Relaxed structures: Te

In pure Te, one Te atom in 27 was replaced by Cu, In or Sn. All runs used one cell of 27 atoms, in which the atoms and the lattice relaxed.

Te (P3121), relaxed in r2SCAN:
{"group": "P3_121", "cell": {"a": 4.633, "c": 5.899}, "sites": [["Te", "3a", 0, 0.2527, "2/3"]]}

Cu substituting for Te in Te (P3121), 1 in 27, relaxed in r2SCAN:
27
Lattice="0 8.1691 5.8278 -6.7261 4.0235 -5.7521 -6.7261 -4.0235 5.7521" pbc="T T T"
Te -6.994 4.919 -2.133
Te -2.934 2.995 -0.003
Te -7.27 3.112 -0.039
Te -5.179 7.061 0.01
Te -6.994 11.324 0.308
Cu -11.876 0.014 1.926
Te -7.733 0.014 1.926
Te -3.14 0.014 1.926
Te -1.155 4.116 1.923
Te -10.09 4.115 1.955
Te -5.543 4.118 1.991
Te -7.881 8.104 2.004
Te -3.364 8.105 1.973
Te -9.79 0.911 3.666
Te -5.046 1.016 3.835
Te -11.905 5.159 3.917
Te -7.372 5.152 3.913
Te -2.858 5.154 3.906
Te -9.66 9.225 3.93
Te -5.108 9.212 3.89
Te -5.108 -1.016 5.79
Te -7.372 3.044 5.766
Te -2.858 3.042 5.774
Te -5.046 7.18 5.845
Te -9.79 7.285 6.013
Te -5.543 4.078 7.688
Te -7.27 5.084 9.719

Cu substituting for Te in Te (P3121), 1 in 27, relaxed in PBEsol:
27
Lattice="0 7.5729 5.5906 -6.4857 3.7807 -5.5893 -6.4857 -3.7807 5.5893" pbc="T T T"
Te -4.982 1.522 -2.134
Te -6.883 4.864 -2.098
Te -2.885 2.599 -0.051
Te -7.104 2.698 -0.056
Te -5.044 6.362 -0.032
Te -6.883 10.272 0.237
Te -11.468 2.261 0.271
Cu -11.513 0.001 1.863
Te -7.287 0.001 1.863
Te -3.01 0.001 1.863
Te -0.878 3.737 1.856
Te -9.535 3.759 1.874
Te -5.174 3.827 1.892
Te -7.364 7.619 1.872
Te -3.05 7.597 1.854
Te -9.436 1.084 3.562
Te -4.982 1.13 3.776
Te -11.529 4.994 3.76
Te -7.176 5.022 3.766
Te -2.844 4.985 3.78
Te -9.37 8.757 3.779
Te -2.844 2.59 5.537
Te -4.982 6.446 5.541
Te -7.176 2.553 5.551
Te -9.436 6.491 5.755
Te -5.174 3.748 7.425
Te -7.104 4.878 9.373

In substituting for Te in Te (P3121), 1 in 27, relaxed in r2SCAN:
27
Lattice="0 8.0708 5.8779 -6.814 3.9478 -5.7627 -6.814 -3.9478 5.7627" pbc="T T T"
In -5.316 3.967 -3.829
Te -7.259 5.124 -1.939
Te -2.931 2.922 -0.024
Te -7.339 3.084 -0.022
Te -5.217 6.945 0.063
Te -7.259 10.881 0.159
Te -12.012 2.596 0.293
Te -7.71 0.019 1.934
Te -3.465 0.019 1.934
Te -10.247 3.938 2.008
Te -1.193 4.017 1.961
Te -5.577 4.067 1.979
Te -8.007 8.041 2.022
Te -3.433 8.119 1.975
Te -5.198 9.461 3.69
Te -9.64 1.075 3.788
Te -5.178 1.072 3.832
Te -12.031 5.112 3.92
Te -7.383 5.097 3.904
Te -2.953 5.102 3.918
Te -9.745 9.136 4.007
Te -7.383 3.012 5.842
Te -2.953 3.008 5.828
Te -5.178 7.037 5.914
Te -9.64 7.035 5.958
Te -5.577 4.043 7.766
Te -7.339 5.026 9.767

In substituting for Te in Te (P3121), 1 in 27, relaxed in PBEsol:
27
Lattice="0 7.6353 5.6721 -6.5564 3.8116 -5.6665 -6.5564 -3.8116 5.6665" pbc="T T T"
In -5.116 3.813 -3.777
Te -7.157 4.989 -1.952
Te -7.174 2.744 -0.043
Te -2.859 2.652 -0.038
Te -5.07 6.473 -0.004
Te -7.157 10.272 0.07
Te -11.565 2.465 0.179
Te -7.353 0.001 1.889
Te -3.1 0.001 1.889
Te -9.642 3.79 1.915
Te -0.92 3.77 1.898
Te -5.238 3.868 1.904
Te -7.477 7.68 1.886
Te -3.085 7.66 1.869
Te -5.009 8.985 3.606
Te -9.376 1.13 3.735
Te -5.036 1.169 3.761
Te -11.626 4.976 3.789
Te -7.195 5 3.795
Te -2.939 4.954 3.799
Te -9.415 8.798 3.823
Te -7.195 2.638 5.657
Te -2.939 2.684 5.652
Te -9.376 6.508 5.716
Te -5.036 6.469 5.69
Te -5.238 3.77 7.547
Te -7.174 4.894 9.494

Sn substituting for Te in Te (P3121), 1 in 27, relaxed in r2SCAN:
27
Lattice="0 7.9849 5.8502 -6.8453 3.9537 -5.8013 -6.8453 -3.9537 5.8013" pbc="T T T"
Sn -5.373 3.962 -3.862
Te -7.343 5.085 -1.955
Te -2.913 2.925 -0.018
Te -7.385 3.036 -0.022
Te -5.217 6.9 0.007
Te -7.343 10.825 0.081
Te -12.038 2.598 0.249
Te -7.763 0.009 1.939
Te -3.471 0.009 1.939
Te -8.028 7.964 1.945
Te -3.416 8.046 1.933
Te -10.262 3.91 1.994
Te -5.634 4.026 1.967
Te -1.183 3.991 1.982
Te -5.192 9.358 3.678
Te -9.649 1.06 3.843
Te -5.203 0.982 3.882
Te -7.448 5.05 3.899
Te -2.988 5.047 3.915
Te -12.063 5.055 3.92
Te -9.758 9.031 3.946
Te -7.448 2.952 5.83
Te -2.988 2.955 5.814
Te -5.203 7.02 5.847
Te -9.649 6.942 5.885
Te -5.634 3.976 7.762
Te -7.385 4.966 9.751

Sn substituting for Te in Te (P3121), 1 in 27, relaxed in PBEsol:
27
Lattice="0 7.6331 5.7702 -6.5527 3.7842 -5.7283 -6.5527 -3.7842 5.7283" pbc="T T T"
Sn -5.118 3.791 -3.814
Te -7.146 4.941 -1.948
Te -7.159 2.746 -0.012
Te -2.841 2.68 -0.022
Te -5.053 6.478 0.003
Te -7.146 10.275 0.09
Te -11.555 2.521 0.162
Te -7.372 0.007 1.914
Te -3.139 0.007 1.914
Te -5.271 3.841 1.927
Te -7.525 7.639 1.916
Te -3.114 7.64 1.917
Te -9.667 3.792 1.953
Te -0.972 3.792 1.954
Te -5.003 8.911 3.708
Te -9.323 1.133 3.801
Te -5.019 1.121 3.811
Te -7.171 4.952 3.837
Te -2.919 4.93 3.852
Te -11.606 4.953 3.867
Te -9.393 8.752 3.892
Te -2.919 2.718 5.747
Te -7.171 2.695 5.761
Te -9.323 6.514 5.797
Te -5.019 6.527 5.788
Te -5.271 3.806 7.671
Te -7.159 4.902 9.611
